Relaxed structures: Ru2IrCo

The amount of Au in Ru2IrCo was varied, by putting it in place of one Ru atom (site 2 of 6) in cells of 36 and 12 atoms. In each cell the atoms and the lattice relaxed.

Au substituting for Ru (site 2 of 6) in Ru2IrCo (P3m1), 5.56% Au, spin-polarized, relaxed in PBE:
{"group": "P31m", "cell": {"a": 4.69, "c": 25.456}, "sites": [["Au", "1a", 0, 0, 0.8822], ["Co", "1a", 0, 0, 0.0485], ["Co", "2b", "1/3", "2/3", 0.0492], ["Co", "3c", 0, 0.6667, 0.2875], ["Co", "3c", 0, 0.6668, 0.1239], ["Ir", "1a", 0, 0, 0.2061], ["Ir", "1a", 0, 0, 0.5369], ["Ir", "1a", 0, 0, 0.7097], ["Ir", "2b", "1/3", "2/3", 0.2061], ["Ir", "2b", "1/3", "2/3", 0.537], ["Ir", "2b", "1/3", "2/3", 0.7091], ["Ru", "1a", 0, 0, 0.3671], ["Ru", "2b", "1/3", "2/3", 0.3672], ["Ru", "2b", "1/3", "2/3", 0.8826], ["Ru", "3c", 0, 0.6616, 0.7948], ["Ru", "3c", 0, 0.6641, 0.9697], ["Ru", "3c", 0, 0.6664, 0.6232], ["Ru", "3c", 0, 0.6664, 0.4499]]}

Au substituting for Ru (site 2 of 6) in Ru2IrCo (P3m1), 16.7% Au, spin-polarized, relaxed in PBE:
12
Lattice="-1.3578 2.3518 0 -1.3578 -2.3518 0 0 0 25.7941" pbc="T T T"
Ru -1.358 0.784 0.578
Au 0 0 3.034
Ru -1.358 0.784 5.488
Ir 0 0 7.62
Ru -1.358 0.784 9.818
Ir 0 0 12.004
Ru -1.358 0.784 14.221
Ru 0 0 16.326
Co -1.358 0.784 18.348
Ir 0 0 20.412
Co -1.358 0.784 22.503
Co 0 0 24.413
